Computed properties of Mo2WIn3O12 (C2/m)

Mo2WIn3O12 was built from WAlO4 (Cmmm) by replacing 66.7% of the W by Mo in an ordered pattern, then replacing Al by In.

Structure relaxed by r2SCAN in the program VASP. Relaxed separately: PBEsol (VASP) and the machine-learned potential SevenNet-l3i5.

Computing times, on virtual CPUs of a shared Intel Xeon server
Method | k-points | One run
r2SCAN (VASP) | 6×6×5 | not given
r2SCAN (GPAW) | 6×6×5 | 31 min on 8 CPUs
PBEsol (VASP) | 6×6×5 | not given
mTASK (VASP) | 6×6×5 | not given
SevenNet-l3i5 | n/a | 1 s on 1 CPU
One run is the wall time to compute the 18-atom cell from scratch, at fixed geometry with those k-points, plus any analysis of its bands, orbitals and charges, which differs between methods.

Spin-orbit coupling is left out of the properties listed below, though the crystal holds W. Bulk Mo2WIn3O12 was computed with parallel spins. At its relaxed geometry under PBEsol, one antiparallel start ends about 55 meV per magnetic atom higher, and no other order was tried. That test may not hold for r2SCAN, which finds much larger moments.

data_Mo2WIn3O12
_symmetry_space_group_name_H-M 'C2/m'
_symmetry_Int_Tables_number 12
_cell_length_a 9.254
_cell_length_b 6.794
_cell_length_c 7.397
_cell_angle_alpha 90
_cell_angle_beta 110.34
_cell_angle_gamma 90
loop_
_atom_site_label
_atom_site_fract_x
_atom_site_fract_y
_atom_site_fract_z
O1 0.0952 0 0.3096
O2 0.2385 0 0.0219
O3 0.5725 0 0.3562
O4 0.3337 0.3164 0.3334
O5 0 0.3175 0
In1 0.3334 0 0.3328
In2 0 0 0
W1 0 0 0.5
Mo1 0.6661 0 0.1664

Property | r2SCAN | PBEsol | SevenNet-l3i5
Band gap (eV) | 0.36 | 0.16 | n/a
Formation energy (eV/atom) | −2.017 | −1.842 | n/a
Spin moment per atom (μB) | 0.06 | 0.06 | n/a
Volume per atom (Å³) | 12.11 | 12.04 | 12.69
Bulk modulus (GPa) | n/a | n/a | 172

In r2SCAN the valence edge is mainly W d; the conduction edge is mainly Mo d.

At 0 K, SevenNet-l3i5 finds no imaginary vibration in a supercell of 72 atoms.